Relaxed structures: Hf2Ta5C7

The amount of W in Hf2Ta5C7 was varied, by putting it in place of one Ta atom (site 1 of 3) in cells of 56 and 14 atoms. In each cell the atoms and the lattice relaxed.

Hf2Ta5C7 (R-3m), relaxed in r2SCAN+rVV10:
{"group": "R-3m", "cell": {"a": 3.18, "c": 54.614}, "sites": [["C", "3a", 0, 0, 0], ["C", "6c", 0, 0, 0.1433], ["C", "6c", 0, 0, 0.2867], ["C", "6c", 0, 0, 0.4299], ["Hf", "6c", 0, 0, 0.0717], ["Ta", "3b", 0, 0, 0.5], ["Ta", "6c", 0, 0, 0.2135], ["Ta", "6c", 0, 0, 0.3565]]}

Hf2Ta5C7 (R-3m), relaxed in HSEsol:
{"group": "R-3m", "cell": {"a": 3.163, "c": 54.274}, "sites": [["C", "3a", 0, 0, 0], ["C", "6c", 0, 0, 0.1434], ["C", "6c", 0, 0, 0.2868], ["C", "6c", 0, 0, 0.43], ["Hf", "6c", 0, 0, 0.0717], ["Ta", "3b", 0, 0, 0.5], ["Ta", "6c", 0, 0, 0.2134], ["Ta", "6c", 0, 0, 0.3566]]}

W substituting for Ta (site 1 of 3) in Hf2Ta5C7 (R-3m), 5% W, relaxed in r2SCAN:
{"group": "R3m", "cell": {"a": 6.371, "c": 54.605}, "sites": [["C", "3a", 0, 0, 0.1435], ["C", "3a", 0, 0, 0.2865], ["C", "3a", 0, 0, 0.4301], ["C", "3a", 0, 0, 0.57], ["C", "3a", 0, 0, 0.7133], ["C", "3a", 0, 0, 0.8568], ["C", "3a", 0, 0, 0.9999], ["C", "9b", 0.0001, 0.5001, 0.9999], ["C", "9b", 0.0007, 0.5004, 0.1435], ["C", "9b", 0.1667, 0.3334, 0.0466], ["C", "9b", 0.1668, 0.3335, 0.7634], ["C", "9b", 0.1668, 0.3336, 0.6199], ["C", "9b", 0.1671, 0.3342, 0.9032], ["C", "9b", 0.1673, 0.3346, 0.1902], ["Hf", "3a", 0, 0, 0.0717], ["Hf", "3a", 0, 0, 0.9281], ["Hf", "9b", 0.0007, 0.5003, 0.9281], ["Hf", "9b", 0.1668, 0.3336, 0.4051], ["Ta", "3a", 0, 0, 0.3564], ["Ta", "3a", 0, 0, 0.5], ["Ta", "3a", 0, 0, 0.6434], ["Ta", "3a", 0, 0, 0.7868], ["Ta", "9b", 0.0003, 0.5001, 0.3564], ["Ta", "9b", 0.0014, 0.5007, 0.7866], ["Ta", "9b", 0.1667, 0.3335, 0.5468], ["Ta", "9b", 0.1668, 0.3336, 0.9768], ["Ta", "9b", 0.1681, 0.3362, 0.8338], ["W", "3a", 0, 0, 0.213]]}

W substituting for Ta (site 1 of 3) in Hf2Ta5C7 (R-3m), 5% W, relaxed in PBEsol:
{"group": "R3m", "cell": {"a": 6.335, "c": 54.324}, "sites": [["C", "3a", 0, 0, 0.0001], ["C", "3a", 0, 0, 0.1432], ["C", "3a", 0, 0, 0.2867], ["C", "3a", 0, 0, 0.43], ["C", "3a", 0, 0, 0.5699], ["C", "3a", 0, 0, 0.7135], ["C", "3a", 0, 0, 0.8565], ["C", "9b", 0.0001, 0.5001, 0.57], ["C", "9b", 0.0003, 0.5001, 0.7134], ["C", "9b", 0.0018, 0.5009, 0.4302], ["C", "9b", 0.1667, 0.3333, 0.6201], ["C", "9b", 0.1667, 0.3334, 0.4764], ["C", "9b", 0.1667, 0.3334, 0.3334], ["C", "9b", 0.1669, 0.3339, 0.1898], ["Hf", "3a", 0, 0, 0.072], ["Hf", "3a", 0, 0, 0.9283], ["Hf", "9b", 0.0002, 0.5001, 0.9282], ["Hf", "9b", 0.1669, 0.3338, 0.4052], ["Ta", "3a", 0, 0, 0.2132], ["Ta", "3a", 0, 0, 0.3566], ["Ta", "3a", 0, 0, 0.5], ["Ta", "3a", 0, 0, 0.6435], ["Ta", "9b", 0.0001, 0.5001, 0.7866], ["Ta", "9b", 0.0002, 0.5001, 0.3567], ["Ta", "9b", 0.0016, 0.5008, 0.4997], ["Ta", "9b", 0.1668, 0.3335, 0.9768], ["Ta", "9b", 0.167, 0.3341, 0.5467], ["W", "3a", 0, 0, 0.7867]]}

W substituting for Ta (site 1 of 3) in Hf2Ta5C7 (R-3m), 5% W, relaxed in r2SCAN+rVV10:
{"group": "R3m", "cell": {"a": 6.359, "c": 54.504}, "sites": [["C", "3a", 0, 0, 0.1435], ["C", "3a", 0, 0, 0.2865], ["C", "3a", 0, 0, 0.4301], ["C", "3a", 0, 0, 0.57], ["C", "3a", 0, 0, 0.7133], ["C", "3a", 0, 0, 0.8568], ["C", "3a", 0, 0, 0.9999], ["C", "9b", 0.0001, 0.5001, 0.9999], ["C", "9b", 0.0006, 0.5003, 0.1435], ["C", "9b", 0.1667, 0.3334, 0.0466], ["C", "9b", 0.1667, 0.3335, 0.7634], ["C", "9b", 0.1668, 0.3336, 0.6199], ["C", "9b", 0.1672, 0.3343, 0.9032], ["C", "9b", 0.1672, 0.3344, 0.1902], ["Hf", "3a", 0, 0, 0.0717], ["Hf", "3a", 0, 0, 0.9281], ["Hf", "9b", 0.0007, 0.5003, 0.9281], ["Hf", "9b", 0.1668, 0.3336, 0.4051], ["Ta", "3a", 0, 0, 0.3565], ["Ta", "3a", 0, 0, 0.5], ["Ta", "3a", 0, 0, 0.6434], ["Ta", "3a", 0, 0, 0.7868], ["Ta", "9b", 0.0003, 0.5001, 0.3564], ["Ta", "9b", 0.0013, 0.5006, 0.7866], ["Ta", "9b", 0.1667, 0.3334, 0.5468], ["Ta", "9b", 0.1668, 0.3336, 0.9767], ["Ta", "9b", 0.1681, 0.3361, 0.8338], ["W", "3a", 0, 0, 0.2131]]}

W substituting for Ta (site 1 of 3) in Hf2Ta5C7 (R-3m), 20% W, relaxed in r2SCAN:
14
Lattice="1.5889 2.752 0 -1.5889 2.752 0 0 -1.8347 18.1409" pbc="T T T"
C 0 0 0.017
Ta 0 1.835 1.276
C 0 3.669 2.574
Hf 0 0 3.943
C 0 1.835 5.305
W 0 3.669 6.514
C 0 0 7.758
Ta 0 1.835 9.04
C 0 3.669 10.299
Ta 0 0 11.595
C 0 1.835 12.868
Hf 0 3.669 14.232
C 0 0 15.605
Ta 0 1.835 16.892

W substituting for Ta (site 1 of 3) in Hf2Ta5C7 (R-3m), 20% W, relaxed in PBEsol:
14
Lattice="1.5799 2.7365 0 -1.5799 2.7365 0 0 -1.8243 18.0509" pbc="T T T"
C 0 0 0.017
Ta 0 1.824 1.274
C 0 3.649 2.561
Hf 0 0 3.922
C 0 1.824 5.28
W 0 3.649 6.48
C 0 0 7.715
Ta 0 1.824 8.997
C 0 3.649 10.25
Ta 0 0 11.538
C 0 1.824 12.804
Hf 0 3.649 14.16
C 0 0 15.527
Ta 0 1.824 16.805

W substituting for Ta (site 1 of 3) in Hf2Ta5C7 (R-3m), 20% W, relaxed in r2SCAN+rVV10:
14
Lattice="1.5859 2.7469 0 -1.5859 2.7469 0 0 -1.8313 18.106" pbc="T T T"
C 0 0 0.017
Ta 0 1.831 1.274
C 0 3.663 2.57
Hf 0 0 3.935
C 0 1.831 5.294
W 0 3.663 6.502
C 0 0 7.743
Ta 0 1.831 9.021
C 0 3.663 10.28
Ta 0 0 11.573
C 0 1.831 12.843
Hf 0 3.663 14.204
C 0 0 15.574
Ta 0 1.831 16.86

W substituting for Ta (site 1 of 3) in Hf2Ta5C7 (R-3m), 20% W, relaxed in HSE06:
14
Lattice="1.5848 2.745 0 -1.5848 2.745 0 0 -1.83 18.0938" pbc="T T T"
C 0 0 0.018
Ta 0 1.83 1.275
C 0 3.66 2.566
Hf 0 0 3.941
C 0 1.83 5.299
W 0 3.66 6.499
C 0 0 7.734
Ta 0 1.83 9.011
C 0 3.66 10.268
Ta 0 0 11.559
C 0 1.83 12.829
Hf 0 3.66 14.19
C 0 0 15.568
Ta 0 1.83 16.85

W substituting for Ta (site 1 of 3) in Hf2Ta5C7 (R-3m), 20% W, relaxed in HSEsol:
14
Lattice="1.5765 2.7306 0 -1.5765 2.7306 0 0 -1.8204 17.9992" pbc="T T T"
C 0 0 0.018
Ta 0 1.82 1.27
C 0 3.641 2.553
Hf 0 0 3.92
C 0 1.82 5.27
W 0 3.641 6.464
C 0 0 7.693
Ta 0 1.82 8.966
C 0 3.641 10.216
Ta 0 0 11.498
C 0 1.82 12.763
Hf 0 3.641 14.116
C 0 0 15.486
Ta 0 1.82 16.761
